Relaxed structures: BaMg6Zn4

In BaMg6Zn4, a fraction x of the Ba atoms was replaced by Sr. Every composition used one cell of 22 atoms with 2 of these sites, and the atoms and the lattice relaxed.

BaMg6Zn4 (P-6m2), relaxed in r2SCAN (our DFT code):
{"group": "P-6m2", "cell": {"a": 7.832, "c": 4.517}, "sites": [["Ba", "1a", 0, 0, 0], ["Mg", "3j", 0.5325, 0.0651, 0], ["Mg", "3k", 0.2048, 0.4097, 0.5], ["Zn", "1c", "1/3", "2/3", 0], ["Zn", "3k", 0.4321, 0.216, 0.5]]}

BaMg6Zn4 (P-6m2), relaxed in PBEsol (our DFT code):
{"group": "P-6m2", "cell": {"a": 7.779, "c": 4.491}, "sites": [["Ba", "1a", 0, 0, 0], ["Mg", "3j", 0.5324, 0.0647, 0], ["Mg", "3k", 0.2033, 0.4067, 0.5], ["Zn", "1c", "1/3", "2/3", 0], ["Zn", "3k", 0.4322, 0.2161, 0.5]]}

BaMg6Zn4 (P-6m2), relaxed in BEEF-vdW (VASP):
{"group": "P-6m2", "cell": {"a": 7.937, "c": 4.565}, "sites": [["Ba", "1a", 0, 0, 0], ["Mg", "3j", 0.533, 0.0659, 0], ["Mg", "3k", 0.2051, 0.4102, 0.5], ["Zn", "1c", "1/3", "2/3", 0], ["Zn", "3k", 0.4229, 0.2114, 0.5]]}

BaMg6Zn4 (P-6m2), relaxed in r2SCAN+SOC (our DFT code):
{"group": "P-6m2", "cell": {"a": 7.831, "c": 4.517}, "sites": [["Ba", "1a", 0, 0, 0], ["Mg", "3j", 0.0651, 0.5325, 0], ["Mg", "3k", 0.4098, 0.2049, 0.5], ["Zn", "1e", "2/3", "1/3", 0], ["Zn", "3k", 0.2161, 0.4322, 0.5]]}

BaMg6Zn4 (P-6m2), relaxed in HSE06 (our DFT code):
{"group": "P-6m2", "cell": {"a": 7.91, "c": 4.562}, "sites": [["Ba", "1a", 0, 0, 0], ["Mg", "3j", 0.5326, 0.0653, 0], ["Mg", "3k", 0.2047, 0.4095, 0.5], ["Zn", "1c", "1/3", "2/3", 0], ["Zn", "3k", 0.4297, 0.2149, 0.5]]}

BaMg6Zn4 (P-6m2), relaxed in HSEsol (our DFT code):
{"group": "P-6m2", "cell": {"a": 7.823, "c": 4.518}, "sites": [["Ba", "1a", 0, 0, 0], ["Mg", "3j", 0.5325, 0.0649, 0], ["Mg", "3k", 0.2039, 0.4079, 0.5], ["Zn", "1c", "1/3", "2/3", 0], ["Zn", "3k", 0.432, 0.216, 0.5]]}

BaSrMg12Zn8 (P-6m2), relaxed in PBEsol (our DFT code):
{"group": "P-6m2", "cell": {"a": 7.745, "c": 8.941}, "sites": [["Ba", "1b", 0, 0, 0.5], ["Mg", "3j", 0.5322, 0.0645, 0], ["Mg", "3k", 0.5323, 0.0645, 0.5], ["Mg", "6n", 0.2025, 0.405, 0.248], ["Sr", "1a", 0, 0, 0], ["Zn", "1c", "1/3", "2/3", 0], ["Zn", "1d", "1/3", "2/3", 0.5], ["Zn", "6n", 0.4312, 0.2156, 0.2494]]}

BaSrMg12Zn8 (P-6m2), relaxed in BEEF-vdW (VASP):
{"group": "P-6m2", "cell": {"a": 7.906, "c": 9.085}, "sites": [["Ba", "1b", 0, 0, 0.5], ["Mg", "3j", 0.5328, 0.0657, 0], ["Mg", "3k", 0.5328, 0.0657, 0.5], ["Mg", "6n", 0.2044, 0.4087, 0.2483], ["Sr", "1a", 0, 0, 0], ["Zn", "1c", "1/3", "2/3", 0], ["Zn", "1d", "1/3", "2/3", 0.5], ["Zn", "6n", 0.4216, 0.2108, 0.2495]]}

BaSrMg12Zn8 (P-6m2), relaxed in r2SCAN+SOC (our DFT code):
{"group": "P-6m2", "cell": {"a": 7.786, "c": 8.994}, "sites": [["Ba", "1b", 0, 0, 0.5], ["Mg", "3j", 0.5324, 0.0647, 0], ["Mg", "3k", 0.5324, 0.0649, 0.5], ["Mg", "6n", 0.2039, 0.4077, 0.2478], ["Sr", "1a", 0, 0, 0], ["Zn", "1c", "1/3", "2/3", 0], ["Zn", "1d", "1/3", "2/3", 0.5], ["Zn", "6n", 0.4308, 0.2154, 0.2493]]}

BaSrMg12Zn8 (P-6m2), relaxed in HSE06 (our DFT code):
{"group": "P-6m2", "cell": {"a": 7.871, "c": 9.08}, "sites": [["Ba", "1b", 0, 0, 0.5], ["Mg", "3j", 0.5325, 0.0649, 0], ["Mg", "3k", 0.5326, 0.0652, 0.5], ["Mg", "6n", 0.2039, 0.4078, 0.2478], ["Sr", "1a", 0, 0, 0], ["Zn", "1c", "1/3", "2/3", 0], ["Zn", "1d", "1/3", "2/3", 0.5], ["Zn", "6n", 0.4285, 0.2143, 0.2494]]}

BaSrMg12Zn8 (P-6m2), relaxed in HSEsol (our DFT code):
{"group": "P-6m2", "cell": {"a": 7.786, "c": 8.994}, "sites": [["Ba", "1b", 0, 0, 0.5], ["Mg", "3j", 0.5323, 0.0646, 0], ["Mg", "3k", 0.5324, 0.0648, 0.5], ["Mg", "6n", 0.2031, 0.4062, 0.248], ["Sr", "1a", 0, 0, 0], ["Zn", "1c", "1/3", "2/3", 0], ["Zn", "1d", "1/3", "2/3", 0.5], ["Zn", "6n", 0.431, 0.2155, 0.2494]]}

SrMg6Zn4 (P-6m2), relaxed in BEEF-vdW (VASP):
{"group": "P-6m2", "cell": {"a": 7.872, "c": 4.522}, "sites": [["Mg", "3j", 0.5328, 0.0656, 0], ["Mg", "3k", 0.2037, 0.4074, 0.5], ["Sr", "1a", 0, 0, 0], ["Zn", "1c", "1/3", "2/3", 0], ["Zn", "3k", 0.4199, 0.21, 0.5]]}

SrMg6Zn4 (P-6m2), relaxed in r2SCAN+SOC (our DFT code):
{"group": "P-6m2", "cell": {"a": 7.742, "c": 4.477}, "sites": [["Mg", "3j", 0.5323, 0.0647, 0], ["Mg", "3k", 0.2029, 0.4057, 0.5], ["Sr", "1a", 0, 0, 0], ["Zn", "1c", "1/3", "2/3", 0], ["Zn", "3k", 0.4294, 0.2147, 0.5]]}

SrMg6Zn4 (P-6m2), relaxed in HSEsol (our DFT code):
{"group": "P-6m2", "cell": {"a": 7.749, "c": 4.479}, "sites": [["Mg", "3j", 0.5323, 0.0645, 0], ["Mg", "3k", 0.2023, 0.4045, 0.5], ["Sr", "1a", 0, 0, 0], ["Zn", "1c", "1/3", "2/3", 0], ["Zn", "3k", 0.43, 0.215, 0.5]]}
